Computed properties of Al3Te2Se2 (C2/m)

Al3Te2Se2 was built from Sc3Te2Se2 (C2/m) by replacing Sc by Al.

Method
The DFT code relaxed the cell in r2SCAN, with the DFT code's soft PAW datasets, plane waves to 500 eV, Gaussian smearing of 0.1 eV. A copy was also relaxed with PBEsol and the machine-learned potential PET-OMat-S.

Computing times, on virtual CPUs of a shared AMD EPYC server
Method | k-points | One run
r2SCAN | 10×10×6 | 2.1 min on 1 CPU
PBEsol | 10×10×6 | 71 s on 1 CPU
r2SCAN+rVV10 | 10×10×6 | 94 s on 1 CPU
HSE06 | 8×8×5 | 57 s on 6 CPUs
PET-OMat-S | n/a | under 1 s on 1 CPU
One run is the wall time to compute the 7-atom cell from scratch, at fixed geometry with those k-points, plus any analysis of its bands, orbitals and charges, which differs between methods.

The density of states is a broadened average over interpolated bands, and can be 20% or more from the value at the Fermi level itself.

Structure
The crystal is monoclinic (C2/m). Its primitive cell in POSCAR format:
Al3Te2Se2
1.0
6.3745 -1.9275 0.0265
6.3745 1.9275 0.0265
-1.0461 0 6.741
Al Se Te
3 2 2
Direct
0 0 0
0.2589 0.2589 0.7639
0.7411 0.7411 0.2361
0.3697 0.3697 0.1056
0.6303 0.6303 0.8944
0.1238 0.1238 0.3765
0.8762 0.8762 0.6235

Properties
Property | r2SCAN | PBEsol | PET-OMat-S
Formation energy (eV/atom) | −0.564 | −0.511 | −0.487
Volume per atom (Å³) | 23.68 | 22.95 | 24.10
Bulk modulus (GPa) | 50 | 53 | 43
Density of states at E_F (states/eV per atom) | 0.21 | 0.22 | n/a
Shear modulus (GPa) | 32 | 30 | 29
Debye temperature from elasticity (K) | 291 | 284 | 279
Highest phonon at Γ (cm⁻¹) | n/a | 331 | 321

It has no band gap in r2SCAN. It has none in HSE06 either.

Stability
At 0 K, PBEsol finds no imaginary vibration at the zone centre, though PET-OMat-S finds it unstable, with imaginary vibration in a supercell of 56 atoms (down to 35i cm⁻¹).